Relaxed structures: BaIrRh2In4

Films of BaIrRh2In4 with (10-10) faces were cut to different thicknesses. Each has the bulk's composition, and bare surfaces. Indices refer to the conventional cell of the ordered crystal (R-3m). The in-plane lattice was held at the bulk's, and all atoms relaxed.

The (10-10) surface of BaIrRh2In4 (R-3m), 3.9 Å film, relaxed in r2SCAN:
24
Lattice="30.849 0 0 0 4.5088 0 0 0 15.5896" pbc="T T F"
In 24.027 2.254 5.662
In 3.958 2.254 5.872
In 7.286 0 6.16
In 13.262 2.254 6.277
In 27.755 2.254 6.318
Rh 6.34 2.254 7.058
In 16.913 0 7.158
Rh 18.249 2.254 7.606
Rh 14.176 0 7.667
Ir 15.568 2.254 7.72
Ir 5.142 0 7.795
Ba 20.566 0 7.795
Ba 0.692 2.254 7.804
Ba 9.591 2.254 7.786
Rh 26.956 0 7.923
Ir 25.564 2.254 7.869
Rh 22.883 2.254 7.984
In 24.219 0 8.431
Rh 3.943 2.254 8.532
In 13.377 2.254 9.271
In 27.871 2.254 9.313
In 2.997 0 9.43
In 6.325 2.254 9.717
In 17.105 2.254 9.928

The (10-10) surface of BaIrRh2In4 (R-3m), 3.9 Å film, relaxed in PBEsol:
24
Lattice="30.3128 0 0 0 4.4853 0 0 0 15.5896" pbc="T T F"
In 23.605 2.243 5.661
In 3.882 2.243 5.869
In 7.154 0 6.111
In 12.99 2.243 6.303
In 27.279 2.243 6.312
Rh 6.248 2.243 7.06
In 16.648 0 7.159
Rh 17.997 2.243 7.627
Rh 13.925 0 7.667
Ir 15.314 2.243 7.71
Ir 5.052 0 7.795
Ba 20.209 0 7.795
Ba 0.723 2.243 7.793
Ba 9.381 2.243 7.797
Rh 26.492 0 7.923
Ir 25.103 2.243 7.879
Rh 22.42 2.243 7.962
In 23.769 0 8.431
Rh 3.856 2.243 8.53
In 13.138 2.243 9.277
In 27.427 2.243 9.287
In 2.95 0 9.479
In 6.223 2.243 9.721
In 16.812 2.243 9.929

The (10-10) surface of BaIrRh2In4 (R-3m), 5.2 Å film, relaxed in r2SCAN:
32
Lattice="30.849 0 0 0 4.5088 0 0 0 16.8845" pbc="T T F"
In 6.191 2.254 5.518
In 27.018 2.254 5.506
In 3.134 0 6.144
Ba 10.892 2.254 6.619
Ir 5.687 0 6.768
In 16.126 0 6.834
Rh 26.921 0 6.974
Ir 24.837 2.254 7.006
In 8.261 0 7.167
Rh 4.121 2.254 7.282
In 14.235 2.254 7.302
Rh 16.806 2.254 8.107
In 22.38 2.254 8.13
In 24.44 0 8.226
Rh 6.901 2.254 8.183
Ba 19.262 0 8.25
Ba 1.304 2.254 8.634
Rh 13.665 0 8.701
In 26.975 2.254 8.659
Rh 3.76 0 8.777
In 29.035 0 8.755
In 6.331 0 9.583
Rh 16.445 0 9.602
In 12.305 2.254 9.717
Ir 26.578 0 9.879
Rh 24.494 2.254 9.91
In 4.44 2.254 10.05
Ir 14.879 2.254 10.116
Ba 9.674 0 10.266
In 17.432 2.254 10.74
In 14.375 0 11.367
In 24.397 0 11.378

The (10-10) surface of BaIrRh2In4 (R-3m), 5.2 Å film, relaxed in PBEsol:
32
Lattice="30.3128 0 0 0 4.4853 0 0 0 16.8845" pbc="T T F"
In 26.48 2.243 5.47
In 6.018 2.243 5.66
In 2.965 0 6.34
Ba 10.634 2.243 6.623
In 15.811 0 6.661
Ir 5.521 0 6.937
Rh 26.375 0 6.938
Ir 24.364 2.243 7.046
In 13.956 2.243 7.149
In 8.097 0 7.256
Rh 3.989 2.243 7.469
Rh 16.533 2.243 7.928
Ba 18.926 0 8.039
In 23.964 0 8.28
Rh 6.764 2.243 8.299
In 21.951 2.243 8.283
Rh 13.445 0 8.585
In 28.57 0 8.601
In 26.557 2.243 8.604
Ba 1.282 2.243 8.846
Rh 3.675 0 8.956
Rh 16.22 0 9.415
In 12.112 2.243 9.628
In 6.253 0 9.736
Ir 26.157 0 9.839
Ir 14.687 2.243 9.948
Rh 24.146 2.243 9.946
In 4.398 2.243 10.223
Ba 9.575 0 10.262
In 17.244 2.243 10.545
In 14.191 0 11.225
In 24.041 0 11.414

The (10-10) surface of BaIrRh2In4 (R-3m), 6.5 Å film, relaxed in r2SCAN:
40
Lattice="30.849 0 0 0 4.5088 0 0 0 18.1793" pbc="T T F"
In 22.896 2.254 6.202
In 28.192 2.254 6.372
Ir 25.567 2.254 6.526
In 14.132 2.254 6.573
Rh 16.82 2.254 6.582
In 6.263 2.254 6.678
Rh 3.636 2.254 6.775
Ba 10.499 2.254 6.81
Ba 20.192 0 7.123
In 24.66 0 7.513
In 16.208 0 7.677
Rh 27.482 0 7.687
In 2.613 0 7.791
Ir 5.394 0 7.978
Rh 13.476 0 7.975
In 8.173 0 8.279
In 18.217 2.254 8.845
Rh 23.722 2.254 8.852
In 26.533 2.254 8.962
Ba 0 2.254 9.09
Ir 15.425 2.254 9.09
In 4.316 2.254 9.218
Rh 7.127 2.254 9.327
In 12.632 2.254 9.334
In 22.676 0 9.9
Rh 17.373 0 10.205
Ir 25.455 0 10.201
In 28.236 0 10.388
Rh 3.367 0 10.492
In 14.641 0 10.502
In 6.189 0 10.667
Ba 10.657 0 11.057
Ba 20.351 2.254 11.369
Rh 27.213 2.254 11.404
In 24.586 2.254 11.501
Rh 14.029 2.254 11.597
In 16.717 2.254 11.606
Ir 5.282 2.254 11.653
In 2.657 2.254 11.807
In 7.953 2.254 11.977

The (10-10) surface of BaIrRh2In4 (R-3m), 6.5 Å film, relaxed in PBEsol:
40
Lattice="30.3128 0 0 0 4.4853 0 0 0 18.1793" pbc="T T F"
In 22.406 2.243 6.258
In 27.709 2.243 6.39
In 13.975 2.243 6.548
Ir 25.087 2.243 6.54
Rh 16.691 2.243 6.634
In 6.243 2.243 6.678
Ba 10.309 2.243 6.739
Rh 3.626 2.243 6.772
Ba 19.645 0 6.999
In 24.168 0 7.516
In 15.971 0 7.681
Rh 26.964 0 7.684
In 2.584 0 7.783
Rh 13.262 0 7.94
Ir 5.354 0 7.982
In 8.146 0 8.308
In 17.954 2.243 8.943
Rh 23.279 2.243 8.868
In 26.061 2.243 8.965
Ba 0 2.243 9.09
Ir 15.156 2.243 9.09
In 4.251 2.243 9.215
In 12.359 2.243 9.236
Rh 7.034 2.243 9.311
In 22.167 0 9.872
Rh 17.051 0 10.239
Ir 24.959 0 10.197
In 27.728 0 10.396
Rh 3.349 0 10.496
In 14.342 0 10.498
In 6.144 0 10.663
Ba 10.668 0 11.18
Ba 20.004 2.243 11.441
Rh 26.687 2.243 11.407
Rh 13.622 2.243 11.545
In 24.07 2.243 11.501
Ir 5.225 2.243 11.639
In 16.337 2.243 11.632
In 2.604 2.243 11.789
In 7.907 2.243 11.921
